Relaxed structures: IrAl3

The amount of Hg in IrAl3 was varied, by putting it in place of one Al atom (3-fold site) in cells of 72, 32 and 8 atoms. In each cell the atoms and the lattice relaxed.

Hg substituting for Al (3-fold site) in IrAl3 (P63/mmc), 1.85% Hg, relaxed in r2SCAN (our DFT code):
{"group": "R3m", "cell": {"a": 12.859, "c": 23.224}, "sites": [["Al", "3a", 0, 0, 0.0803], ["Al", "3a", 0, 0, 0.2498], ["Al", "3a", 0, 0, 0.417], ["Al", "3a", 0, 0, 0.5836], ["Al", "3a", 0, 0, 0.753], ["Al", "9b", 0.1084, 0.5542, 0.4741], ["Al", "9b", 0.1087, 0.5544, 0.6925], ["Al", "9b", 0.1103, 0.2205, 0.6939], ["Al", "9b", 0.1103, 0.2207, 0.1397], ["Al", "9b", 0.1109, 0.2218, 0.3597], ["Al", "9b", 0.111, 0.222, 0.4734], ["Al", "9b", 0.2212, 0.1106, 0.1933], ["Al", "9b", 0.2212, 0.1106, 0.3064], ["Al", "9b", 0.2213, 0.4426, 0.6402], ["Al", "9b", 0.222, 0.4439, 0.5266], ["Al", "9b", 0.222, 0.111, 0.6404], ["Al", "9b", 0.2221, 0.4443, 0.1931], ["Al", "18c", 0.0003, 0.3333, 0.0832], ["Al", "18c", 0.0029, 0.3342, 0.25], ["Hg", "3a", 0, 0, 0.9172], ["Ir", "9b", 0.0926, 0.5463, 0.5831], ["Ir", "9b", 0.1108, 0.2217, 0.5837], ["Ir", "9b", 0.1111, 0.2222, 0.2498], ["Ir", "9b", 0.2218, 0.1109, 0.4169], ["Ir", "9b", 0.2218, 0.4436, 0.4168], ["Ir", "9b", 0.2222, 0.4444, 0.7496]]}

Hg substituting for Al (3-fold site) in IrAl3 (P63/mmc), 1.85% Hg, relaxed in PBEsol (our DFT code):
{"group": "R3m", "cell": {"a": 12.847, "c": 23.202}, "sites": [["Al", "3a", 0, 0, 0.0799], ["Al", "3a", 0, 0, 0.2497], ["Al", "3a", 0, 0, 0.4176], ["Al", "3a", 0, 0, 0.5831], ["Al", "3a", 0, 0, 0.7531], ["Al", "9b", 0.1084, 0.5542, 0.6923], ["Al", "9b", 0.1085, 0.5543, 0.4742], ["Al", "9b", 0.1102, 0.2205, 0.1399], ["Al", "9b", 0.1104, 0.2209, 0.6937], ["Al", "9b", 0.1109, 0.2218, 0.3596], ["Al", "9b", 0.1111, 0.2222, 0.4737], ["Al", "9b", 0.2211, 0.1106, 0.3066], ["Al", "9b", 0.2214, 0.1107, 0.193], ["Al", "9b", 0.2216, 0.4432, 0.6404], ["Al", "9b", 0.2218, 0.1109, 0.6406], ["Al", "9b", 0.222, 0.444, 0.1928], ["Al", "9b", 0.2221, 0.4442, 0.5264], ["Al", "18c", 0, 0.3336, 0.7502], ["Al", "18c", 0.003, 0.3343, 0.2499], ["Hg", "3a", 0, 0, 0.9166], ["Ir", "9b", 0.093, 0.5465, 0.5832], ["Ir", "9b", 0.1108, 0.2217, 0.5838], ["Ir", "9b", 0.1109, 0.2219, 0.2498], ["Ir", "9b", 0.2216, 0.1108, 0.4168], ["Ir", "9b", 0.2219, 0.4438, 0.4169], ["Ir", "9b", 0.222, 0.111, 0.0829]]}

Hg substituting for Al (3-fold site) in IrAl3 (P63/mmc), 1.85% Hg, relaxed in HSE06 (our DFT code):
{"group": "R3m", "cell": {"a": 12.836, "c": 23.171}, "sites": [["Al", "3a", 0, 0, 0.08], ["Al", "3a", 0, 0, 0.2498], ["Al", "3a", 0, 0, 0.4173], ["Al", "3a", 0, 0, 0.5838], ["Al", "3a", 0, 0, 0.7532], ["Al", "9b", 0.1082, 0.5541, 0.4742], ["Al", "9b", 0.1089, 0.5544, 0.6923], ["Al", "9b", 0.1101, 0.2202, 0.6938], ["Al", "9b", 0.1102, 0.2204, 0.1399], ["Al", "9b", 0.1108, 0.2216, 0.3596], ["Al", "9b", 0.1111, 0.2222, 0.4736], ["Al", "9b", 0.2212, 0.4423, 0.6403], ["Al", "9b", 0.2212, 0.1106, 0.1932], ["Al", "9b", 0.2214, 0.1107, 0.3065], ["Al", "9b", 0.2221, 0.4441, 0.5264], ["Al", "9b", 0.2221, 0.1111, 0.6405], ["Al", "9b", 0.2222, 0.4444, 0.193], ["Al", "18c", 0, 0.3337, 0.7498], ["Al", "18c", 0.0029, 0.3342, 0.25], ["Hg", "3a", 0, 0, 0.9174], ["Ir", "9b", 0.0925, 0.5462, 0.5831], ["Ir", "9b", 0.1109, 0.2219, 0.5838], ["Ir", "9b", 0.111, 0.5555, 0.9165], ["Ir", "9b", 0.2216, 0.4432, 0.4168], ["Ir", "9b", 0.2218, 0.1109, 0.4169], ["Ir", "9b", 0.2221, 0.4443, 0.7496]]}

Hg substituting for Al (3-fold site) in IrAl3 (P63/mmc), 4.17% Hg, relaxed in r2SCAN (our DFT code):
{"group": "P-6m2", "cell": {"a": 8.613, "c": 7.738}, "sites": [["Al", "1a", 0, 0, 0], ["Al", "2h", "1/3", "2/3", 0.3324], ["Al", "2i", "2/3", "1/3", 0.1697], ["Al", "3j", 0.0003, 0.5002, 0], ["Al", "3k", 0.5007, 0.0015, 0.5], ["Al", "6n", 0.1684, 0.3368, 0.171], ["Al", "6n", 0.3336, 0.1668, 0.3292], ["Hg", "1b", 0, 0, 0.5], ["Ir", "1c", "1/3", "2/3", 0], ["Ir", "1f", "2/3", "1/3", 0.5], ["Ir", "3j", 0.3343, 0.1671, 0], ["Ir", "3k", 0.1775, 0.3551, 0.5]]}

Hg substituting for Al (3-fold site) in IrAl3 (P63/mmc), 4.17% Hg, relaxed in PBEsol (our DFT code):
{"group": "P-6m2", "cell": {"a": 8.604, "c": 7.729}, "sites": [["Al", "1a", 0, 0, 0], ["Al", "2h", "1/3", "2/3", 0.3318], ["Al", "2i", "2/3", "1/3", 0.1702], ["Al", "3j", 0.0001, 0.5001, 0], ["Al", "3k", 0.5009, 0.0018, 0.5], ["Al", "6n", 0.1684, 0.3367, 0.1713], ["Al", "6n", 0.3333, 0.1666, 0.3287], ["Hg", "1b", 0, 0, 0.5], ["Ir", "1c", "1/3", "2/3", 0], ["Ir", "1f", "2/3", "1/3", 0.5], ["Ir", "3j", 0.3337, 0.1669, 0], ["Ir", "3k", 0.1772, 0.3545, 0.5]]}

Hg substituting for Al (3-fold site) in IrAl3 (P63/mmc), 4.17% Hg, relaxed in HSE06 (our DFT code):
{"group": "P-6m2", "cell": {"a": 8.598, "c": 7.72}, "sites": [["Al", "1a", 0, 0, 0], ["Al", "2h", "1/3", "2/3", 0.3321], ["Al", "2i", "2/3", "1/3", 0.1701], ["Al", "3j", 0.0004, 0.5002, 0], ["Al", "3k", 0.5007, 0.0013, 0.5], ["Al", "6n", 0.1685, 0.3369, 0.1715], ["Al", "6n", 0.3337, 0.1668, 0.3288], ["Hg", "1b", 0, 0, 0.5], ["Ir", "1c", "1/3", "2/3", 0], ["Ir", "1f", "2/3", "1/3", 0.5], ["Ir", "3j", 0.3345, 0.1673, 0], ["Ir", "3k", 0.1775, 0.3549, 0.5]]}

Hg substituting for Al (3-fold site) in IrAl3 (P63/mmc), 16.7% Hg, relaxed in r2SCAN (our DFT code):
8
Lattice="4.4245 0 0 -2.2123 3.8317 0 0 0 7.7251" pbc="T T T"
Al 2.212 1.277 0.609
Hg 0 0 1.931
Ir 0 2.554 1.931
Al 2.212 1.277 3.253
Al 0 2.554 4.469
Al 0 0 5.794
Ir 2.212 1.277 5.794
Al 0 2.554 7.119

Hg substituting for Al (3-fold site) in IrAl3 (P63/mmc), 16.7% Hg, relaxed in PBEsol (our DFT code):
8
Lattice="4.4164 0 0 -2.2082 3.8247 0 0 0 7.7113" pbc="T T T"
Al 2.208 1.275 0.609
Hg 0 0 1.928
Ir 0 2.55 1.928
Al 2.208 1.275 3.247
Al 0 2.55 4.458
Al 0 0 5.783
Ir 2.208 1.275 5.783
Al 0 2.55 7.109

Hg substituting for Al (3-fold site) in IrAl3 (P63/mmc), 16.7% Hg, relaxed in LDA (GPAW):
8
Lattice="4.388 0 0 -2.194 3.8001 0 0 0 7.6621" pbc="T T T"
Al 2.194 1.267 0.604
Hg 0 0 1.916
Ir 0 2.533 1.916
Al 2.194 1.267 3.227
Al 0 2.533 4.43
Al 0 0 5.747
Ir 2.194 1.267 5.747
Al 0 2.533 7.063

Hg substituting for Al (3-fold site) in IrAl3 (P63/mmc), 16.7% Hg, relaxed in HSE06 (our DFT code):
8
Lattice="4.4167 0 0 -2.2084 3.825 0 0 0 7.7104" pbc="T T T"
Al 2.208 1.275 0.605
Hg 0 0 1.928
Ir 0 2.55 1.928
Al 2.208 1.275 3.25
Al 0 2.55 4.455
Al 0 0 5.783
Ir 2.208 1.275 5.783
Al 0 2.55 7.111
